Relaxed structures: CsRbS

In CsRbS, every Rb atom was replaced by Li, Na or K. Each began in the structure of CsRbS, and the atoms and the lattice relaxed within its symmetry.

CsRbS (R-3m), relaxed in r2SCAN (VASP):
{"group": "R-3m", "cell": {"a": 5.624, "c": 27.818}, "sites": [["Cs", "6c", 0, 0, 0.1242], ["Rb", "6c", 0, 0, 0.3737], ["S", "6c", 0, 0, 0.2541]]}

CsRbS (R-3m), relaxed in PBEsol (VASP):
{"group": "R-3m", "cell": {"a": 5.537, "c": 27.39}, "sites": [["Cs", "6c", 0, 0, 0.1245], ["Rb", "6c", 0, 0, 0.3738], ["S", "6c", 0, 0, 0.2536]]}

CsRbS (R-3m), relaxed in LDA (Quantum ESPRESSO):
{"group": "R-3m", "cell": {"a": 5.414, "c": 26.805}, "sites": [["Cs", "6c", 0, 0, 0.1251], ["Rb", "6c", 0, 0, 0.3742], ["S", "6c", 0, 0, 0.2538]]}

CsRbS (R-3m), relaxed in HSE06 (VASP):
{"group": "R-3m", "cell": {"a": 5.628, "c": 27.851}, "sites": [["Cs", "6c", 0, 0, 0.1239], ["Rb", "6c", 0, 0, 0.3734], ["S", "6c", 0, 0, 0.2539]]}

CsRbS (R-3m), relaxed in vdW-DF (SIESTA):
{"group": "R-3m", "cell": {"a": 5.66, "c": 28.373}, "sites": [["Cs", "6c", 0, 0, 0.1241], ["Rb", "6c", 0, 0, 0.3729], ["S", "6c", 0, 0, 0.2539]]}

CsLiS (R-3m), relaxed in r2SCAN (VASP):
{"group": "R-3m", "cell": {"a": 4.465, "c": 31.995}, "sites": [["Cs", "6c", 0, 0, 0.11], ["Li", "6c", 0, 0, 0.3578], ["S", "6c", 0, 0, 0.2828]]}

CsLiS (R-3m), relaxed in HSE06 (VASP):
{"group": "R-3m", "cell": {"a": 4.502, "c": 33.144}, "sites": [["Cs", "6c", 0, 0, 0.1046], ["Li", "6c", 0, 0, 0.3565], ["S", "6c", 0, 0, 0.2846]]}

CsLiS (R-3m), relaxed in vdW-DF (SIESTA):
{"group": "R-3m", "cell": {"a": 4.602, "c": 32.019}, "sites": [["Cs", "6c", 0, 0, 0.1109], ["Li", "6c", 0, 0, 0.358], ["S", "6c", 0, 0, 0.2813]]}

CsNaS (R-3m), relaxed in r2SCAN (VASP):
{"group": "R-3m", "cell": {"a": 4.951, "c": 29.3}, "sites": [["Cs", "6c", 0, 0, 0.1188], ["Na", "6c", 0, 0, 0.3642], ["S", "6c", 0, 0, 0.2702]]}

CsNaS (R-3m), relaxed in PBEsol (VASP):
{"group": "R-3m", "cell": {"a": 4.924, "c": 28.663}, "sites": [["Cs", "6c", 0, 0, 0.1194], ["Na", "6c", 0, 0, 0.3649], ["S", "6c", 0, 0, 0.2686]]}

CsNaS (R-3m), relaxed in HSE06 (VASP):
{"group": "R-3m", "cell": {"a": 4.943, "c": 30.122}, "sites": [["Cs", "6c", 0, 0, 0.1153], ["Na", "6c", 0, 0, 0.3632], ["S", "6c", 0, 0, 0.2715]]}

CsNaS (R-3m), relaxed in vdW-DF (SIESTA):
{"group": "R-3m", "cell": {"a": 5.02, "c": 30.132}, "sites": [["Cs", "6c", 0, 0, 0.1178], ["Na", "6c", 0, 0, 0.3637], ["S", "6c", 0, 0, 0.2701]]}

CsKS (R-3m), relaxed in LDA (Quantum ESPRESSO):
{"group": "R-3m", "cell": {"a": 5.266, "c": 26.651}, "sites": [["Cs", "6c", 0, 0, 0.1249], ["K", "6c", 0, 0, 0.3724], ["S", "6c", 0, 0, 0.2573]]}

CsKS (R-3m), relaxed in HSE06 (VASP):
{"group": "R-3m", "cell": {"a": 5.473, "c": 27.704}, "sites": [["Cs", "6c", 0, 0, 0.1229], ["K", "6c", 0, 0, 0.3714], ["S", "6c", 0, 0, 0.2575]]}

CsKS (R-3m), relaxed in vdW-DF (SIESTA):
{"group": "R-3m", "cell": {"a": 5.488, "c": 28.513}, "sites": [["Cs", "6c", 0, 0, 0.1231], ["K", "6c", 0, 0, 0.3705], ["S", "6c", 0, 0, 0.258]]}

CsKS (R-3m), held on the lattice of CsRbS, relaxed in r2SCAN (VASP):
{"group": "R-3m", "cell": {"a": 5.623, "c": 27.821}, "sites": [["Cs", "6c", 0, 0, 0.1223], ["K", "6c", 0, 0, 0.3716], ["S", "6c", 0, 0, 0.2575]]}

CsKS (R-3m), held on the lattice of CsRbS, relaxed in PBEsol (VASP):
{"group": "R-3m", "cell": {"a": 5.537, "c": 27.391}, "sites": [["Cs", "6c", 0, 0, 0.1228], ["K", "6c", 0, 0, 0.3718], ["S", "6c", 0, 0, 0.2568]]}

CsKS (R-3m), held on the lattice of CsRbS, relaxed in HSE06 (VASP):
{"group": "R-3m", "cell": {"a": 5.627, "c": 27.853}, "sites": [["Cs", "6c", 0, 0, 0.1217], ["K", "6c", 0, 0, 0.3712], ["S", "6c", 0, 0, 0.2573]]}

CsKS (R-3m), held on the lattice of CsRbS, relaxed in vdW-DF (SIESTA):
{"group": "R-3m", "cell": {"a": 5.66, "c": 28.363}, "sites": [["Cs", "6c", 0, 0, 0.1217], ["K", "6c", 0, 0, 0.3708], ["S", "6c", 0, 0, 0.2575]]}
